Computed properties of Pb2P2Te5 (P-3m1)

This crystal was derived from Ge2As2Te5 (P-3m1) by replacing As by P, then replacing Ge by Pb.

Structure relaxed by r2SCAN+rVV10 in our DFT code. Also run on that structure: the hybrid HSE06 (VASP). Relaxed separately: rVV10 (our DFT code) and r2SCAN+rVV10+SOC (our DFT code).

Computing times, on virtual CPUs of a shared AMD EPYC server
Method | k-points | One run
r2SCAN+rVV10 (our DFT code) | 7×7×2 | 36 s on 1 CPU
r2SCAN+rVV10 (VASP) | 7×7×2 | not given
rVV10 (our DFT code) | 7×7×2 | 23 s on 1 CPU
r2SCAN+rVV10+SOC (our DFT code) | 7×7×2 | 36 s on 2 CPUs
HSE06 (VASP) | 4×4×1 | not given
sX-LDA (VASP) | 4×4×1 | not given
One run is the wall time to compute the 9-atom cell from scratch, at fixed geometry with those k-points, plus any analysis of its bands, orbitals and charges, which differs between methods. Semilocal runs correct the energies, forces and stresses of sX-LDA (VASP) for a coarse k-mesh, and a single run's time leaves them out.

The formation energy's elemental references include orthorhombic P.

Trigonal, P-3m1 (No. 164), with a = 4.181 Å, c = 17.295 Å
Pb 2d (1/3, 2/3, 0.1201)
P 2c (0, 0, 0.3382)
Te 1a (0, 0, 0), 2d (1/3, 2/3, 0.4179), 2d (2/3, 1/3, 0.2407)

At 0 K, r2SCAN+rVV10 finds it unstable, with imaginary vibration at the zone centre (down to 60i cm⁻¹), though local-orbital LDA in the program CP2K finds no imaginary vibration at the zone centre.

Property | Method and value
Band gap (eV) | r2SCAN+rVV10 gives 0.41, HSE06 gives 0.54, rVV10 gives 0.12, r2SCAN+rVV10+SOC gives 0.17
Formation energy (eV/atom) | r2SCAN+rVV10 gives −0.042, rVV10 gives −0.020, r2SCAN+rVV10+SOC gives −0.008
Volume per atom (Å³) | r2SCAN+rVV10 gives 29.10, rVV10 gives 30.62, r2SCAN+rVV10+SOC gives 29.10
Bulk modulus (GPa) | rVV10 gives 43
Harmonic-mean electron mass (m_e) | r2SCAN+rVV10 gives 0.126
Harmonic-mean hole mass (m_e) | r2SCAN+rVV10 gives 0.15
Shear modulus (GPa) | rVV10 gives 26

In r2SCAN+rVV10 the gap is indirect; the valence edge is mainly Te p.